Relaxed structures: MoAl5

The amount of Ga in MoAl5 was varied, by putting it in place of one Al atom (next to 9 Al and 3 Mo) in cells of 36 and 12 atoms. In each cell the atoms and the lattice relaxed.

Ga substituting for Al (next to 9 Al and 3 Mo) in MoAl5 (R-3c), 3.33% Ga, relaxed in r2SCAN:
36
Lattice="7.3612 -4.2495 -0.0015 0.0014 -8.4966 -0.0018 0.0003 2.8304 -8.725" pbc="T T T"
Al 4.901 -8.503 -8.668
Al 2.462 -4.255 -8.667
Al 0.002 0.007 -8.667
Al 5.75 -7.039 -6.548
Al 3.299 -5.712 -6.55
Al 0.77 -4.251 -6.545
Al 5.675 -4.253 -6.549
Al 3.295 -2.79 -6.547
Al 0.844 -1.459 -6.546
Al 5.753 -1.461 -6.547
Al 3.221 -0.002 -6.547
Al 0.843 1.459 -6.545
Al 4.909 -8.499 -4.424
Mo 2.456 -7.082 -4.368
Al 2.457 -4.252 -4.423
Al 7.36 -4.249 -4.423
Mo 0.001 -2.832 -4.371
Mo 4.907 -2.835 -4.366
Al 0.001 -5.665 -4.296
Al 4.908 -5.666 -4.305
Al 2.454 -1.417 -4.304
Al 6.516 -11.373 -2.176
Al 4.143 -9.913 -2.184
Al 1.61 -8.453 -2.183
Al 6.522 -8.452 -2.177
Al 4.065 -7.126 -2.182
Al 1.688 -5.669 -2.175
Al 6.596 -5.667 -2.183
Al 4.065 -4.204 -2.181
Al 1.611 -2.879 -2.184
Ga 0.001 -5.664 -0.057
Al 4.908 -5.666 -0.061
Al 2.454 -1.418 -0.062
Mo 4.905 -8.496 -0.005
Mo 2.457 -4.247 -0.004
Mo 0 -0.004 -0.001

Ga substituting for Al (next to 9 Al and 3 Mo) in MoAl5 (R-3c), 3.33% Ga, relaxed in PBE:
36
Lattice="7.4351 -4.2923 -0.0018 0.0017 -8.5818 -0.0015 0.0006 2.859 -8.7578" pbc="T T T"
Al 4.949 -8.588 -8.694
Al 2.489 -4.298 -8.694
Al 0.002 0.01 -8.693
Al 5.811 -7.103 -6.571
Al 3.337 -5.777 -6.573
Al 0.77 -4.294 -6.569
Al 5.723 -4.295 -6.574
Al 3.333 -2.809 -6.572
Al 0.858 -1.48 -6.569
Al 5.816 -1.484 -6.571
Al 3.243 -0.002 -6.571
Al 0.856 1.483 -6.569
Al 4.959 -8.586 -4.446
Mo 2.481 -7.153 -4.384
Al 2.482 -4.294 -4.446
Al 7.434 -4.291 -4.446
Mo 0.001 -2.86 -4.388
Mo 4.957 -2.863 -4.383
Al 0.001 -5.721 -4.305
Al 4.957 -5.722 -4.315
Al 2.479 -1.431 -4.313
Al 6.576 -11.497 -2.186
Al 4.195 -10.013 -2.192
Al 1.622 -8.528 -2.191
Al 6.582 -8.526 -2.186
Al 4.101 -7.206 -2.192
Al 1.717 -5.726 -2.184
Al 6.672 -5.723 -2.192
Al 4.101 -4.238 -2.19
Al 1.622 -2.917 -2.192
Ga 0.001 -5.721 -0.064
Al 4.958 -5.723 -0.068
Al 2.478 -1.432 -0.068
Mo 4.952 -8.58 -0.005
Mo 2.484 -4.288 -0.004
Mo 0 -0.007 -0.001

Ga substituting for Al (next to 9 Al and 3 Mo) in MoAl5 (R-3c), 10% Ga, relaxed in r2SCAN:
12
Lattice="2.4575 -4.259 0.0004 4.9176 0.0015 0.0004 -2.4576 1.4188 8.6929" pbc="T T T"
Al 4.917 -2.838 0.06
Al 3.226 -2.843 2.167
Al 0.841 -1.374 2.167
Al 3.307 -0.042 2.167
Al 4.917 -2.838 4.288
Mo 2.459 -1.419 4.334
Al 0.001 0 4.416
Al 1.613 -2.788 6.528
Al 4.067 -1.466 6.529
Al 1.697 -0.002 6.529
Ga 0 0 8.634
Mo 4.917 -2.838 8.69

Ga substituting for Al (next to 9 Al and 3 Mo) in MoAl5 (R-3c), 10% Ga, relaxed in PBE:
12
Lattice="2.4828 -4.3031 0.0001 4.9686 0.0017 0.0004 -2.4831 1.4339 8.7306" pbc="T T T"
Al 4.968 -2.868 0.068
Al 3.251 -2.873 2.179
Al 0.854 -1.38 2.179
Al 3.347 -0.049 2.179
Al 4.968 -2.868 4.3
Mo 2.484 -1.434 4.351
Al 0.001 0 4.444
Al 1.623 -2.806 6.554
Al 4.103 -1.493 6.554
Al 1.727 -0.002 6.554
Mo 4.968 -2.867 8.727
Ga 0 0.001 8.663
